Crystal record: BaEu3Zn2 (P4mm)

This crystal was derived from BaSr3Zn2 (P4mm) by replacing Sr by Eu.

PBEsol: plane-wave DFT, gave the structure
HSE06: hybrid DFT, relaxed for itself
PET-OMat-S: machine-learned potential, relaxed for itself

Computing times, on virtual CPUs of a shared AMD EPYC server
Method | k-points | One run
PBEsol | 10×10×3 | 1.7 min on 1 CPU
r2SCAN | 10×10×3 | 97 s on 2 CPUs
HISS | 8×8×3 | 2.8 min on 16 CPUs
HSE06 | 8×8×3 | 3.5 min on 12 CPUs
PET-OMat-S | n/a | under 1 s on 1 CPU
One run is the wall time to compute the 6-atom cell from scratch, at fixed geometry with those k-points, plus any analysis of its bands, orbitals and charges, which differs between methods.

PBEsol: Without U the 4f levels lie too near the Fermi level. HSE06: An open 4f shell can settle in one of several states, which need not be the lowest. HSE06 tends to make a metal's bands too wide and its moments too large, so a GGA is often nearer to measurement. The density of states is a broadened average over interpolated bands, and can be 20% or more from the value at the Fermi level itself. Bulk BaEu3Zn2 was computed with parallel spins. At its relaxed geometry under PBEsol, the lower of two antiparallel starts ends within 15 meV per magnetic atom, so the true order is left open.

The crystal is tetragonal (P4mm). Its primitive cell in fractional coordinates:
a, b, c = 3.788, 3.788, 13.073 Å; α, β, γ = 90°, 90°, 90°
Zn 0 0 0.6177
Zn 0.5 0.5 0.163
Eu 0 0 0.2832
Eu 0.5 0.5 0.4884
Eu 0.5 0.5 0.7494
Ba 0 0 0.0033

Formation energy (eV/atom): PBEsol gives −0.164, HSE06 gives −0.141, PET-OMat-S gives −0.184
Spin moment per atom (μB): PBEsol gives 3.64, HSE06 gives 3.73
Volume per atom (Å³): PBEsol gives 31.26, HSE06 gives 37.58, PET-OMat-S gives 34.68
Bulk modulus (GPa): PBEsol gives 22, HSE06 gives 17, PET-OMat-S gives 19
Density of states at E_F (states/eV per atom): PBEsol gives 1.71, HSE06 gives 0.73
Shear modulus (GPa): PBEsol gives 16, HSE06 gives 14, PET-OMat-S gives 15

It has no band gap in PBEsol, and the states at the Fermi level are mainly Eu f and Eu d. It has none in HISS or HSE06 either.

At 0 K, PBEsol finds no imaginary vibration at the zone centre.